Relaxed structures: SrTa2O6

Biaxial strain was applied to SrTa2O6 in the (10-10) plane. Positive strain is tensile. Indices refer to the conventional cell of the ordered crystal (P-31m). The atoms and the rest of the lattice relaxed, so that the only stress is the imposed one.

SrTa2O6 (P-31m), relaxed in HSE06 (VASP):
{"group": "P-31m", "cell": {"a": 5.312, "c": 5.344}, "sites": [["O", "6k", 0, 0.3819, 0.2955], ["Sr", "1a", 0, 0, 0], ["Ta", "2d", "1/3", "2/3", 0.5]]}

SrTa2O6 (P-31m), relaxed in PBEsol (VASP):
{"group": "P-31m", "cell": {"a": 5.306, "c": 5.289}, "sites": [["O", "6k", 0, 0.3799, 0.2922], ["Sr", "1a", 0, 0, 0], ["Ta", "2d", "1/3", "2/3", 0.5]]}

SrTa2O6 (P-31m), relaxed in MS0 (VASP):
{"group": "P-31m", "cell": {"a": 5.32, "c": 5.34}, "sites": [["O", "6k", 0, 0.3826, 0.2941], ["Sr", "1a", 0, 0, 0], ["Ta", "2d", "1/3", "2/3", 0.5]]}

SrTa2O6 (P-31m), -1.2% biaxial strain in the (10-10) plane, relaxed in HSE06 (VASP):
{"group": "C2/m", "cell": {"a": 5.248, "b": 9.28, "c": 5.28, "beta": 90.0}, "sites": [["O", "4i", 0.1197, 0.5, 0.7059], ["O", "8j", 0.1897, 0.1918, 0.7072], ["Sr", "2a", 0, 0, 0], ["Ta", "4h", 0, 0.3344, 0.5]]}

SrTa2O6 (P-31m), -1.2% biaxial strain in the (10-10) plane, relaxed in PBEsol (VASP):
{"group": "C2/m", "cell": {"a": 5.242, "b": 9.274, "c": 5.225, "beta": 90.0}, "sites": [["O", "4i", 0.1214, 0.5, 0.7093], ["O", "8j", 0.1887, 0.191, 0.7107], ["Sr", "2a", 0, 0, 0], ["Ta", "4h", 0, 0.3344, 0.5]]}

SrTa2O6 (P-31m), -1.2% biaxial strain in the (10-10) plane, relaxed in r2SCAN (VASP):
{"group": "C2/m", "cell": {"a": 5.262, "b": 9.307, "c": 5.245, "beta": 90.0}, "sites": [["O", "4i", 0.1198, 0.5, 0.7083], ["O", "8j", 0.1895, 0.1916, 0.7095], ["Sr", "2a", 0, 0, 0], ["Ta", "4h", 0, 0.3344, 0.5]]}

SrTa2O6 (P-31m), -1.2% biaxial strain in the (10-10) plane, relaxed in MS0 (VASP):
{"group": "C2/m", "cell": {"a": 5.256, "b": 9.298, "c": 5.276, "beta": 90.0}, "sites": [["O", "4i", 0.1189, 0.5, 0.7072], ["O", "8j", 0.1902, 0.1923, 0.7087], ["Sr", "2a", 0, 0, 0], ["Ta", "4h", 0, 0.3344, 0.5]]}

SrTa2O6 (P-31m), +1.2% biaxial strain in the (10-10) plane, relaxed in HSE06 (VASP):
{"group": "C2/m", "cell": {"a": 5.376, "b": 9.122, "c": 5.408, "beta": 90.0}, "sites": [["O", "4i", 0.1161, 0.5, 0.2968], ["O", "8j", 0.1921, 0.1901, 0.2982], ["Sr", "2a", 0, 0, 0], ["Ta", "4h", 0, 0.3323, 0.5]]}

SrTa2O6 (P-31m), +1.2% biaxial strain in the (10-10) plane, relaxed in PBEsol (VASP):
{"group": "C2/m", "cell": {"a": 5.37, "b": 9.109, "c": 5.352, "beta": 90.0}, "sites": [["O", "4i", 0.1183, 0.5, 0.2935], ["O", "8j", 0.1911, 0.1889, 0.295], ["Sr", "2a", 0, 0, 0], ["Ta", "4h", 0, 0.3323, 0.5]]}

SrTa2O6 (P-31m), +1.2% biaxial strain in the (10-10) plane, relaxed in r2SCAN (VASP):
{"group": "C2/m", "cell": {"a": 5.39, "b": 9.143, "c": 5.373, "beta": 90.0}, "sites": [["O", "4i", 0.1168, 0.5, 0.2946], ["O", "8j", 0.1918, 0.1897, 0.296], ["Sr", "2a", 0, 0, 0], ["Ta", "4h", 0, 0.3323, 0.5]]}

SrTa2O6 (P-31m), +1.2% biaxial strain in the (10-10) plane, relaxed in MS0 (VASP):
{"group": "C2/m", "cell": {"a": 5.384, "b": 9.134, "c": 5.404, "beta": 90.0}, "sites": [["O", "4i", 0.1153, 0.5, 0.7046], ["O", "8j", 0.1923, 0.1904, 0.7031], ["Sr", "2a", 0, 0, 0], ["Ta", "4h", 0, 0.3323, 0.5]]}

SrTa2O6 (P-31m), +2.4% biaxial strain in the (10-10) plane, relaxed in HSE06 (VASP):
{"group": "C2/m", "cell": {"a": 5.439, "b": 9.046, "c": 5.472, "beta": 90.0}, "sites": [["O", "4i", 0.1136, 0.5, 0.702], ["O", "8j", 0.1931, 0.1892, 0.6991], ["Sr", "2a", 0, 0, 0], ["Ta", "4h", 0, 0.3312, 0.5]]}

SrTa2O6 (P-31m), +2.4% biaxial strain in the (10-10) plane, relaxed in PBEsol (VASP):
{"group": "C2/m", "cell": {"a": 5.433, "b": 9.029, "c": 5.416, "beta": 90.0}, "sites": [["O", "4i", 0.116, 0.5, 0.2946], ["O", "8j", 0.1922, 0.1879, 0.2978], ["Sr", "2a", 0, 0, 0], ["Ta", "4h", 0, 0.3311, 0.5]]}

SrTa2O6 (P-31m), +2.4% biaxial strain in the (10-10) plane, relaxed in r2SCAN (VASP):
{"group": "C2/m", "cell": {"a": 5.453, "b": 9.065, "c": 5.436, "beta": 90.0}, "sites": [["O", "4i", 0.1145, 0.5, 0.2958], ["O", "8j", 0.1929, 0.1888, 0.2988], ["Sr", "2a", 0, 0, 0], ["Ta", "4h", 0, 0.3312, 0.5]]}

SrTa2O6 (P-31m), +2.4% biaxial strain in the (10-10) plane, relaxed in MS0 (VASP):
{"group": "C2/m", "cell": {"a": 5.448, "b": 9.056, "c": 5.468, "beta": 90.0}, "sites": [["O", "4i", 0.1127, 0.5, 0.2964], ["O", "8j", 0.1933, 0.1894, 0.2996], ["Sr", "2a", 0, 0, 0], ["Ta", "4h", 0, 0.3312, 0.5]]}

SrTa2O6 (P-31m), +2.4% biaxial strain in the (10-10) plane, other dimensions held, relaxed in HSE06 (VASP):
{"group": "C2/m", "cell": {"a": 5.439, "b": 9.2, "c": 5.472, "beta": 90.0}, "sites": [["O", "4i", 0.1134, 0.5, 0.7004], ["O", "8j", 0.193, 0.1909, 0.6987], ["Sr", "2a", 0, 0, 0], ["Ta", "4h", 0, 0.3321, 0.5]]}

SrTa2O6 (P-31m), +2.4% biaxial strain in the (10-10) plane, other dimensions held, relaxed in PBEsol (VASP):
{"group": "C2/m", "cell": {"a": 5.433, "b": 9.19, "c": 5.416, "beta": 90.0}, "sites": [["O", "4i", 0.1159, 0.5, 0.2965], ["O", "8j", 0.1919, 0.1896, 0.2984], ["Sr", "2a", 0, 0, 0], ["Ta", "4h", 0, 0.3321, 0.5]]}

SrTa2O6 (P-31m), +2.4% biaxial strain in the (10-10) plane, other dimensions held, relaxed in r2SCAN (VASP):
{"group": "C2/m", "cell": {"a": 5.453, "b": 9.224, "c": 5.436, "beta": 90.0}, "sites": [["O", "4i", 0.1144, 0.5, 0.2975], ["O", "8j", 0.1926, 0.1905, 0.2993], ["Sr", "2a", 0, 0, 0], ["Ta", "4h", 0, 0.3321, 0.5]]}

SrTa2O6 (P-31m), +2.4% biaxial strain in the (10-10) plane, other dimensions held, relaxed in MS0 (VASP):
{"group": "C2/m", "cell": {"a": 5.448, "b": 9.215, "c": 5.468, "beta": 90.0}, "sites": [["O", "4i", 0.1127, 0.5, 0.2981], ["O", "8j", 0.1932, 0.1912, 0.3001], ["Sr", "2a", 0, 0, 0], ["Ta", "4h", 0, 0.3321, 0.5]]}
